Relaxed structures: Nb2W

Films of Nb2W with (001) faces were cut to different thicknesses. Each has the bulk's composition, and bare surfaces. The in-plane lattice was held at the bulk's, and all atoms relaxed.

Nb2W (I4/mmm), relaxed in r2SCAN (our DFT code):
{"group": "I4/mmm", "cell": {"a": 3.238, "c": 9.846}, "sites": [["Nb", "4e", 0, 0, 0.3382], ["W", "2a", 0, 0, 0]]}

Nb2W (I4/mmm), relaxed in PBEsol (our DFT code):
{"group": "I4/mmm", "cell": {"a": 3.215, "c": 9.745}, "sites": [["Nb", "4e", 0, 0, 0.3373], ["W", "2a", 0, 0, 0]]}

Nb2W (I4/mmm), relaxed in SG4 (VASP):
{"group": "I4/mmm", "cell": {"a": 3.216, "c": 9.749}, "sites": [["Nb", "4e", 0, 0, 0.3373], ["W", "2a", 0, 0, 0]]}

Nb2W (I4/mmm), relaxed in r2SCAN+SOC (our DFT code):
{"group": "I4/mmm", "cell": {"a": 3.239, "c": 9.841}, "sites": [["Nb", "4e", 0, 0, 0.3381], ["W", "2a", 0, 0, 0]]}

The (001) surface of Nb2W (I4/mmm), 4.9 Å film, relaxed in r2SCAN (our DFT code):
3
Lattice="3.2382 0 0 0 3.2382 0 0 0 16.1628" pbc="T T F"
Nb 0 0 6.635
W 1.619 1.619 8.081
Nb 0 0 9.528

The (001) surface of Nb2W (I4/mmm), 4.9 Å film, relaxed in PBEsol (our DFT code):
3
Lattice="3.2152 0 0 0 3.2152 0 0 0 16.1628" pbc="T T F"
Nb 0 0 6.632
W 1.608 1.608 8.081
Nb 0 0 9.53

The (001) surface of Nb2W (I4/mmm), 4.9 Å film, relaxed in SG4 (VASP):
3
Lattice="3.2162 0 0 0 3.2162 0 0 0 16.1628" pbc="T T F"
Nb 0 0 6.63
W 1.608 1.608 8.081
Nb 0 0 9.533

The (001) surface of Nb2W (I4/mmm), 4.9 Å film, relaxed in r2SCAN+SOC (our DFT code):
3
Lattice="3.2392 0 0 0 3.2392 0 0 0 16.1628" pbc="T T F"
Nb 0 0 6.635
W 1.62 1.62 8.081
Nb 0 0 9.528

The (001) surface of Nb2W (I4/mmm), 9.7 Å film, relaxed in r2SCAN (our DFT code):
6
Lattice="3.2382 0 0 0 3.2382 0 0 0 21.022" pbc="T T F"
Nb 0 0 6.533
W 1.619 1.619 8.005
Nb 0 0 9.599
Nb 1.619 1.619 11.423
W 0 0 13.017
Nb 1.619 1.619 14.489

The (001) surface of Nb2W (I4/mmm), 9.7 Å film, relaxed in PBEsol (our DFT code):
6
Lattice="3.2152 0 0 0 3.2152 0 0 0 21.022" pbc="T T F"
Nb 0 0 6.551
W 1.608 1.608 8.03
Nb 0 0 9.609
Nb 1.608 1.608 11.413
W 0 0 12.992
Nb 1.608 1.608 14.471

The (001) surface of Nb2W (I4/mmm), 9.7 Å film, relaxed in SG4 (VASP):
6
Lattice="3.2162 0 0 0 3.2162 0 0 0 21.022" pbc="T T F"
Nb 0 0 6.544
W 1.608 1.608 8.029
Nb 0 0 9.61
Nb 1.608 1.608 11.412
W 0 0 12.993
Nb 1.608 1.608 14.478

The (001) surface of Nb2W (I4/mmm), 9.7 Å film, relaxed in r2SCAN+SOC (our DFT code):
6
Lattice="3.2392 0 0 0 3.2392 0 0 0 21.022" pbc="T T F"
Nb 0 0 6.534
W 1.62 1.62 8.008
Nb 0 0 9.606
Nb 1.62 1.62 11.416
W 0 0 13.014
Nb 1.62 1.62 14.488

The (001) surface of Nb2W (I4/mmm), 14.6 Å film, relaxed in r2SCAN (our DFT code):
9
Lattice="3.2382 0 0 0 3.2382 0 0 0 25.8812" pbc="T T F"
Nb 0 0 6.505
W 1.619 1.619 7.968
Nb 0 0 9.587
Nb 1.619 1.619 11.357
W 0 0 12.941
Nb 1.619 1.619 14.524
Nb 0 0 16.294
W 1.619 1.619 17.913
Nb 0 0 19.376

The (001) surface of Nb2W (I4/mmm), 14.6 Å film, relaxed in PBEsol (our DFT code):
9
Lattice="3.2152 0 0 0 3.2152 0 0 0 25.8812" pbc="T T F"
Nb 0 0 6.549
W 1.608 1.608 8.017
Nb 0 0 9.621
Nb 1.608 1.608 11.366
W 0 0 12.941
Nb 1.608 1.608 14.516
Nb 0 0 16.261
W 1.608 1.608 17.864
Nb 0 0 19.332

The (001) surface of Nb2W (I4/mmm), 14.6 Å film, relaxed in SG4 (VASP):
9
Lattice="3.2162 0 0 0 3.2162 0 0 0 25.8812" pbc="T T F"
Nb 0 0 6.539
W 1.608 1.608 8.013
Nb 0 0 9.617
Nb 1.608 1.608 11.362
W 0 0 12.941
Nb 1.608 1.608 14.519
Nb 0 0 16.264
W 1.608 1.608 17.868
Nb 0 0 19.342

The (001) surface of Nb2W (I4/mmm), 14.6 Å film, relaxed in r2SCAN+SOC (our DFT code):
9
Lattice="3.2392 0 0 0 3.2392 0 0 0 25.8812" pbc="T T F"
Nb 0 0 6.507
W 1.62 1.62 7.974
Nb 0 0 9.592
Nb 1.62 1.62 11.355
W 0 0 12.941
Nb 1.62 1.62 14.526
Nb 0 0 16.29
W 1.62 1.62 17.908
Nb 0 0 19.374

The (001) surface of Nb2W (I4/mmm), 19.4 Å film, relaxed in r2SCAN (our DFT code):
12
Lattice="3.2382 0 0 0 3.2382 0 0 0 30.7404" pbc="T T F"
Nb 0 0 6.474
W 1.619 1.619 7.935
Nb 0 0 9.561
Nb 1.619 1.619 11.32
W 0 0 12.9
Nb 1.619 1.619 14.499
Nb 0 0 16.242
W 1.619 1.619 17.841
Nb 0 0 19.421
Nb 1.619 1.619 21.179
W 0 0 22.805
Nb 1.619 1.619 24.266

The (001) surface of Nb2W (I4/mmm), 19.4 Å film, relaxed in PBEsol (our DFT code):
12
Lattice="3.2152 0 0 0 3.2152 0 0 0 30.7404" pbc="T T F"
Nb 0 0 6.55
W 1.608 1.608 8.012
Nb 0 0 9.625
Nb 1.608 1.608 11.354
W 0 0 12.924
Nb 1.608 1.608 14.516
Nb 0 0 16.224
W 1.608 1.608 17.817
Nb 0 0 19.386
Nb 1.608 1.608 21.116
W 0 0 22.728
Nb 1.608 1.608 24.191

The (001) surface of Nb2W (I4/mmm), 19.4 Å film, relaxed in SG4 (VASP):
12
Lattice="3.2162 0 0 0 3.2162 0 0 0 30.7404" pbc="T T F"
Nb 0 0 6.531
W 1.608 1.608 8.001
Nb 0 0 9.614
Nb 1.608 1.608 11.346
W 0 0 12.92
Nb 1.608 1.608 14.514
Nb 0 0 16.226
W 1.608 1.608 17.82
Nb 0 0 19.394
Nb 1.608 1.608 21.126
W 0 0 22.739
Nb 1.608 1.608 24.209

The (001) surface of Nb2W (I4/mmm), 19.4 Å film, relaxed in r2SCAN+SOC (our DFT code):
12
Lattice="3.2392 0 0 0 3.2392 0 0 0 30.7404" pbc="T T F"
Nb 0 0 6.478
W 1.62 1.62 7.943
Nb 0 0 9.568
Nb 1.62 1.62 11.321
W 0 0 12.902
Nb 1.62 1.62 14.502
Nb 0 0 16.239
W 1.62 1.62 17.838
Nb 0 0 19.419
Nb 1.62 1.62 21.173
W 0 0 22.798
Nb 1.62 1.62 24.262
